Relaxed structures: In3As2Sb

In In3As2Sb, every In atom was replaced by Al or Ga. Each began in the structure of In3As2Sb, and the atoms and the lattice relaxed within its symmetry.

In3As2Sb (Cm), relaxed in r2SCAN (VASP):
{"group": "Cm", "cell": {"a": 22.991, "b": 4.43, "c": 7.672, "beta": 109.43}, "sites": [["As", "2a", 0.0018, 0.5, 0.5077], ["As", "2a", 0.1659, 0.5, 0.9989], ["As", "2a", 0.1669, 0, 0.4998], ["As", "2a", 0.3315, 0.5, 0.4949], ["In", "2a", 0.1264, 0.5, 0.6264], ["In", "2a", 0.1298, 0, 0.1294], ["In", "2a", 0.2869, 0.5, 0.1301], ["In", "2a", 0.2903, 0, 0.6122], ["In", "2a", 0.4553, 0.5, 0.6083], ["In", "2a", 0.4614, 0, 0.1447], ["Sb", "2a", 0.0011, 0, 0.9974], ["Sb", "2a", 0.3326, 0, 0.0002]]}

In3As2Sb (Cm), relaxed in PBE+D4 (CP2K):
{"group": "Cm", "cell": {"a": 23.017, "b": 4.44, "c": 7.684, "beta": 109.39}, "sites": [["As", "2a", 0.0021, 0.5, 0.5095], ["As", "2a", 0.1656, 0.5, 0.9986], ["As", "2a", 0.1668, 0, 0.4998], ["As", "2a", 0.3313, 0.5, 0.4944], ["In", "2a", 0.1267, 0.5, 0.6265], ["In", "2a", 0.1297, 0, 0.1294], ["In", "2a", 0.2868, 0.5, 0.1294], ["In", "2a", 0.2904, 0, 0.6122], ["In", "2a", 0.4549, 0.5, 0.6072], ["In", "2a", 0.4619, 0, 0.1463], ["Sb", "2a", 0.0009, 0, 0.9965], ["Sb", "2a", 0.333, 0, 0.0002]]}

Al3As2Sb (Cm), relaxed in r2SCAN (VASP):
{"group": "Cm", "cell": {"a": 21.47, "b": 4.135, "c": 7.166, "beta": 109.43}, "sites": [["Al", "2a", 0.1264, 0.5, 0.6265], ["Al", "2a", 0.1306, 0, 0.1297], ["Al", "2a", 0.2863, 0.5, 0.132], ["Al", "2a", 0.29, 0, 0.6096], ["Al", "2a", 0.4553, 0.5, 0.6067], ["Al", "2a", 0.4615, 0, 0.147], ["As", "2a", 0.0021, 0.5, 0.5082], ["As", "2a", 0.1659, 0.5, 0.9988], ["As", "2a", 0.1668, 0, 0.4996], ["As", "2a", 0.3316, 0.5, 0.4949], ["Sb", "2a", 0.0014, 0, 0.9974], ["Sb", "2a", 0.3322, 0, 0.9996]]}

Al3As2Sb (Cm), relaxed in PBE+D4 (CP2K):
{"group": "Cm", "cell": {"a": 21.42, "b": 4.128, "c": 7.149, "beta": 109.41}, "sites": [["Al", "2a", 0.1266, 0.5, 0.6265], ["Al", "2a", 0.1304, 0, 0.1295], ["Al", "2a", 0.2863, 0.5, 0.1315], ["Al", "2a", 0.29, 0, 0.61], ["Al", "2a", 0.4551, 0.5, 0.606], ["Al", "2a", 0.4618, 0, 0.1475], ["As", "2a", 0.0022, 0.5, 0.5092], ["As", "2a", 0.1657, 0.5, 0.9985], ["As", "2a", 0.1668, 0, 0.4995], ["As", "2a", 0.3315, 0.5, 0.4949], ["Sb", "2a", 0.0012, 0, 0.9969], ["Sb", "2a", 0.3324, 0, 0]]}

Ga3As2Sb (Cm), relaxed in r2SCAN (VASP):
{"group": "Cm", "cell": {"a": 21.401, "b": 4.124, "c": 7.141, "beta": 109.43}, "sites": [["As", "2a", 0.1686, 0, 0.5066], ["As", "2a", 0.333, 0.5, 0.5006], ["As", "2a", 0.3335, 0, 0.9998], ["As", "2a", 0.4984, 0, 0.4934], ["Ga", "2a", 0.0388, 0.5, 0.8546], ["Ga", "2a", 0.0446, 0, 0.3915], ["Ga", "2a", 0.2096, 0.5, 0.3889], ["Ga", "2a", 0.2131, 0, 0.8697], ["Ga", "2a", 0.3701, 0.5, 0.8708], ["Ga", "2a", 0.3737, 0, 0.3731], ["Sb", "2a", 0.1676, 0.5, 0.9997], ["Sb", "2a", 0.4989, 0.5, 0.0012]]}

Ga3As2Sb (Cm), held on the lattice of In3As2Sb, relaxed in r2SCAN (VASP):
{"group": "Cm", "cell": {"a": 22.992, "b": 4.43, "c": 7.673, "beta": 109.43}, "sites": [["As", "2a", 0.0004, 0.5, 0.5007], ["As", "2a", 0.1676, 0, 0.4979], ["As", "2a", 0.1678, 0.5, 0.003], ["As", "2a", 0.331, 0.5, 0.4925], ["Ga", "2a", 0.1264, 0.5, 0.6255], ["Ga", "2a", 0.1298, 0, 0.129], ["Ga", "2a", 0.2874, 0.5, 0.1317], ["Ga", "2a", 0.29, 0, 0.6125], ["Ga", "2a", 0.4559, 0.5, 0.6104], ["Ga", "2a", 0.4606, 0, 0.1425], ["Sb", "2a", 0.0013, 0, 0.0018], ["Sb", "2a", 0.3319, 0, 0.0026]]}

Ga3As2Sb (Cm), held on the lattice of In3As2Sb, relaxed in PBE (VASP):
{"group": "Cm", "cell": {"a": 23.27, "b": 4.488, "c": 7.767, "beta": 109.41}, "sites": [["As", "2a", 0.0004, 0.5, 0.5005], ["As", "2a", 0.1675, 0, 0.498], ["As", "2a", 0.1677, 0.5, 0.0032], ["As", "2a", 0.3311, 0.5, 0.4927], ["Ga", "2a", 0.1265, 0.5, 0.6256], ["Ga", "2a", 0.1298, 0, 0.1294], ["Ga", "2a", 0.2874, 0.5, 0.1321], ["Ga", "2a", 0.2899, 0, 0.6124], ["Ga", "2a", 0.4558, 0.5, 0.6099], ["Ga", "2a", 0.4605, 0, 0.142], ["Sb", "2a", 0.0013, 0, 0.0015], ["Sb", "2a", 0.332, 0, 0.0026]]}

Ga3As2Sb (Cm), held on the lattice of In3As2Sb, relaxed in PBE+D4 (CP2K):
{"group": "Cm", "cell": {"a": 23.017, "b": 4.44, "c": 7.684, "beta": 109.39}, "sites": [["As", "2a", 0.0008, 0.5, 0.5022], ["As", "2a", 0.1673, 0, 0.4989], ["As", "2a", 0.1673, 0.5, 0.003], ["As", "2a", 0.3313, 0.5, 0.4915], ["Ga", "2a", 0.1264, 0.5, 0.6282], ["Ga", "2a", 0.1294, 0, 0.1296], ["Ga", "2a", 0.2874, 0.5, 0.1296], ["Ga", "2a", 0.2901, 0, 0.6112], ["Ga", "2a", 0.4563, 0.5, 0.6106], ["Ga", "2a", 0.4606, 0, 0.1434], ["Sb", "2a", 0.001, 0, 0.0012], ["Sb", "2a", 0.3321, 0, 0.0006]]}
